Relaxed structures from a DFT study of Mo on Ca's site in CaF2 (Fm-3m)

They can include metastable forms and reference structures, such as a clean host or a free molecule. Learned potentials proposed many of the starting structures, and made any amorphous part.

A periodic cell (Ca19F40Mo, charge +1, net moment 3 μB), relaxed in HSE06:
60
Lattice="-2.7192 5.4383 8.1575 8.1575 5.4383 2.7192 -8.1575 5.4383 -2.7192" pbc="T T T"
F -4.133 4.06 -1.363
F -6.634 6.982 -1.201
Ca -2.728 8.109 -0.051
Ca -2.731 2.733 0.004
Ca -5.402 5.496 0.029
F -1.247 9.599 1.112
F -4.067 4.077 1.333
F 1.392 6.913 1.349
F 1.273 9.776 1.26
F -1.358 4.039 1.381
F 4.037 4.084 1.367
F 1.351 4.19 1.351
F -6.801 6.799 1.422
F -4.056 6.795 1.39
F -1.341 6.824 1.389
F -4.002 9.502 1.364
Ca -2.702 5.422 2.73
Ca 2.757 5.447 2.713
Ca -5.426 8.141 2.726
Ca 0.018 8.14 2.723
Ca -2.736 10.868 2.718
Ca 0.064 2.766 2.757
F 7.052 6.699 3.968
F -1.373 9.496 3.982
F 1.361 9.512 4.011
F -1.374 12.226 3.995
F -1.331 4.073 4.148
F 1.418 4.1 4.092
F -4.066 6.788 4.13
F 1.388 6.797 4.06
F 4.168 6.798 4.071
F -6.873 9.504 4.071
F -4.091 9.504 4.082
F -4.121 12.2 4.051
F -1.331 6.805 4.163
F -9.753 9.602 4.178
Ca 0.031 5.43 5.421
Ca -2.725 8.157 5.419
Ca 2.722 8.159 5.417
Ca -5.46 10.852 5.428
Ca -0.001 10.879 5.414
Ca -2.769 13.537 5.387
F 4.096 9.501 6.719
F 1.297 6.797 6.778
F -4.096 9.389 6.794
F -1.364 9.474 6.751
F 1.354 9.505 6.751
F -4.056 12.109 6.792
F -6.742 12.215 6.774
F 1.365 12.222 6.808
F -1.348 12.261 6.761
F -3.976 6.526 6.88
F -1.455 6.699 7.034
Ca 2.699 10.805 8.117
Ca 0.028 13.562 8.136
Ca 0.025 8.196 8.194
Ca -2.71 10.869 8.15
F 3.929 9.315 9.341
F 1.427 12.241 9.506
Mo 5.438 10.867 10.865
